Relaxed structures: ZrMoAl6

One point defect at a time was put into ZrMoAl6: Mo vacancy; O interstitial. The perfect cell has 32 atoms. Its lattice was held, and the atoms relaxed.

ZrMoAl6 (P4/mmm), relaxed in r2SCAN+D3(BJ):
{"group": "P4/mmm", "cell": {"a": 3.837, "c": 8.565}, "sites": [["Al", "1b", 0, 0, 0.5], ["Al", "1c", 0.5, 0.5, 0], ["Al", "4i", 0, 0.5, 0.2564], ["Mo", "1d", 0.5, 0.5, 0.5], ["Zr", "1a", 0, 0, 0]]}

A neutral Mo vacancy in ZrMoAl6 (P4/mmm), 32-atom cell, relaxed in r2SCAN:
{"group": "I4/mmm", "cell": {"a": 7.715, "c": 17.218}, "sites": [["Al", "4d", 0, 0.5, 0.25], ["Al", "4e", 0, 0, 0.2558], ["Al", "8h", 0.2436, 0.2436, 0.5], ["Al", "16n", 0, 0.2483, 0.1208], ["Al", "16n", 0, 0.2548, 0.3783], ["Mo", "2a", 0, 0, 0], ["Mo", "4c", 0, 0.5, 0], ["Zr", "8f", 0.25, 0.25, 0.25]]}

A neutral Mo vacancy in ZrMoAl6 (P4/mmm), 32-atom cell, relaxed in PBEsol:
{"group": "I4/mmm", "cell": {"a": 7.692, "c": 17.205}, "sites": [["Al", "4d", 0, 0.5, 0.25], ["Al", "4e", 0, 0, 0.2546], ["Al", "8h", 0.2427, 0.2427, 0.5], ["Al", "16n", 0, 0.2482, 0.1209], ["Al", "16n", 0, 0.2545, 0.378], ["Mo", "2a", 0, 0, 0], ["Mo", "4c", 0, 0.5, 0], ["Zr", "8f", 0.25, 0.25, 0.25]]}

A neutral Mo vacancy in ZrMoAl6 (P4/mmm), 32-atom cell, relaxed in r2SCAN+D3(BJ):
{"group": "I4/mmm", "cell": {"a": 7.674, "c": 17.129}, "sites": [["Al", "4d", 0, 0.5, 0.25], ["Al", "4e", 0, 0, 0.2552], ["Al", "8h", 0.2429, 0.2429, 0.5], ["Al", "16n", 0, 0.2485, 0.1208], ["Al", "16n", 0, 0.2543, 0.3783], ["Mo", "2a", 0, 0, 0], ["Mo", "4c", 0, 0.5, 0], ["Zr", "8f", 0.25, 0.25, 0.25]]}

A neutral O interstitial in ZrMoAl6 (P4/mmm), 32-atom cell, relaxed in r2SCAN:
33
Lattice="0 7.7145 0 -7.7145 0 0 3.8573 3.8573 8.6092" pbc="T T T"
Zr -7.676 3.819 0.004
Al -1.933 1.947 0.05
Al -5.804 5.79 0.05
O -4.964 1.107 1.318
Al -0.009 1.93 2.24
Al -5.787 3.867 2.24
Al -1.901 3.87 2.214
Al -3.832 5.776 2.237
Al -0.013 5.759 2.214
Al -1.919 7.689 2.237
Al -3.765 2.024 2.29
Al -5.881 7.622 2.29
Mo -1.932 1.952 4.314
Al -3.861 3.873 4.338
Al 0.001 3.856 4.329
Mo -1.89 5.747 4.337
Mo 1.905 5.789 4.314
Al -3.843 7.7 4.318
Al -0.016 7.719 4.338
Mo 1.906 1.952 4.357
Al -1.923 3.84 6.414
Al 1.952 3.86 6.388
Al -3.86 5.783 6.395
Al 0.017 5.78 6.414
Al -1.925 7.718 6.395
Al 1.946 7.703 6.406
Al -3.846 9.626 6.406
Al -0.003 9.62 6.388
Al -1.91 5.767 8.483
Zr 0.03 7.768 8.588
Al 1.99 9.582 8.603
Zr 0.076 11.495 8.588
Zr 3.803 11.542 8.588

A neutral O interstitial in ZrMoAl6 (P4/mmm), 32-atom cell, relaxed in PBEsol:
33
Lattice="0 7.6924 0 -7.6924 0 0 3.8462 3.8462 8.6023" pbc="T T T"
Al -1.929 1.943 0.047
Al -5.789 5.776 0.047
O -4.936 1.09 1.333
Al -0.003 1.924 2.231
Al -5.77 3.849 2.231
Al -1.89 3.861 2.208
Al -0.015 5.736 2.208
Al -3.82 5.756 2.237
Al -1.909 7.666 2.237
Al -3.746 2.034 2.302
Al -5.88 7.592 2.302
Mo -1.922 1.962 4.309
Al 0.004 3.842 4.323
Al -3.852 3.871 4.339
Mo -1.866 5.713 4.331
Mo 1.884 5.769 4.309
Al -3.828 7.675 4.308
Al -0.025 7.698 4.339
Mo 1.893 1.954 4.355
Al -1.916 3.83 6.409
Al 1.943 3.851 6.385
Al -3.849 5.767 6.385
Al 0.016 5.763 6.409
Al -1.921 7.695 6.385
Al 1.939 7.682 6.397
Al -3.836 9.6 6.397
Al -0.004 9.595 6.385
Al -1.907 5.753 8.487
Zr -3.808 7.654 8.599
Zr 0.028 7.746 8.581
Al 1.983 9.555 8.592
Zr 0.076 11.463 8.584
Zr 3.792 11.511 8.581

A neutral O interstitial in ZrMoAl6 (P4/mmm), 32-atom cell, relaxed in r2SCAN+D3(BJ):
33
Lattice="0 7.6739 0 -7.6739 0 0 3.837 3.837 8.5646" pbc="T T T"
Al -1.922 1.936 0.05
Zr -7.637 3.8 0.005
Al -5.773 5.759 0.05
O -4.949 1.112 1.305
Al -0.008 1.919 2.227
Al -5.756 3.845 2.227
Al -1.892 3.85 2.202
Al -3.813 5.746 2.223
Al -0.013 5.728 2.202
Al -1.909 7.65 2.223
Al -3.742 2.009 2.279
Al -5.846 7.579 2.279
Mo -1.92 1.938 4.294
Al 0.002 3.835 4.306
Al -3.84 3.85 4.315
Mo -1.884 5.721 4.314
Mo 1.899 5.757 4.294
Al -3.824 7.661 4.295
Al -0.014 7.677 4.315
Mo 1.898 9.613 4.334
Al -1.913 3.818 6.382
Al 1.942 3.838 6.359
Al 0.019 5.75 6.382
Al -3.842 5.752 6.363
Al -1.915 7.679 6.363
Al 1.936 7.663 6.376
Al -3.826 9.575 6.376
Al -0.001 9.569 6.359
Al -1.904 5.741 8.422
Zr 0.03 7.726 8.545
Zr 0.073 11.437 8.545
Zr 3.785 11.48 8.545
Al 1.978 9.533 8.56
